Crystal record: Nb2W2Mo3C7 (P3m1)

The starting structure is that of MoC (P-6m2), with 2/7 of the Mo replaced by W and 2/7 of the Mo replaced by Nb in one ordered arrangement.

Structure relaxed by r2SCAN in a DFT program. Relaxed separately: PBEsol, the machine-learned potential MACE-MPA-0 and the hybrid HSE06.

Computing times, on virtual CPUs of a shared Intel Xeon server
Method | k-points | One run
r2SCAN | 12×12×2 | 2.2 min on 2 CPUs
PBEsol | 12×12×2 | 2.2 min on 1 CPU
r2SCAN+SOC | 12×12×2 | 3.7 min on 2 CPUs
HSE06 | 11×11×2 | 1.7 min on 6 CPUs
HSEsol | 11×11×2 | 98 s on 6 CPUs
MACE-MPA-0 | n/a | 1 s on 1 CPU
One run is the wall time to compute the 14-atom cell from scratch, at fixed geometry with those k-points, plus any analysis of its bands, orbitals and charges, which differs between methods.

The formation energy's elemental references include diamond-cubic C. HSE06 tends to make a metal's bands too wide and its moments too large, so a GGA is often nearer to measurement. The density of states is a broadened average over interpolated bands, and can be 20% or more from the value at the Fermi level itself.

The crystal is trigonal (P3m1). Its primitive cell in POSCAR format:
Nb2W2Mo3C7
1.0
2.947 0 0
-1.4735 2.5522 0
0 0 19.9042
C Nb Mo W
7 2 3 2
Direct
0.3333 0.6667 0.0701
0.3333 0.6667 0.2097
0.3333 0.6667 0.361
0.3333 0.6667 0.5
0.3333 0.6667 0.6392
0.3333 0.6667 0.7906
0.3333 0.6667 0.9297
0 0 0.2855
0 0 0.7148
0 0 0.9997
0 0 0.429
0 0 0.8584
0 0 0.1414
0 0 0.5708

Property | Method and value
Formation energy (eV/atom) | r2SCAN gives −0.230, PBEsol gives −0.228, MACE-MPA-0 gives −0.128, HSE06 gives −0.198
Bulk modulus (GPa) | PBEsol gives 354, MACE-MPA-0 gives 385
Density of states within 0.4 eV of E_F (states/eV per atom) | r2SCAN gives 0.35, PBEsol gives 0.36, HSE06 gives 0.27
Shear modulus (GPa) | PBEsol gives 215, MACE-MPA-0 gives 149

At 0 K, PBEsol finds no imaginary vibration at the zone centre.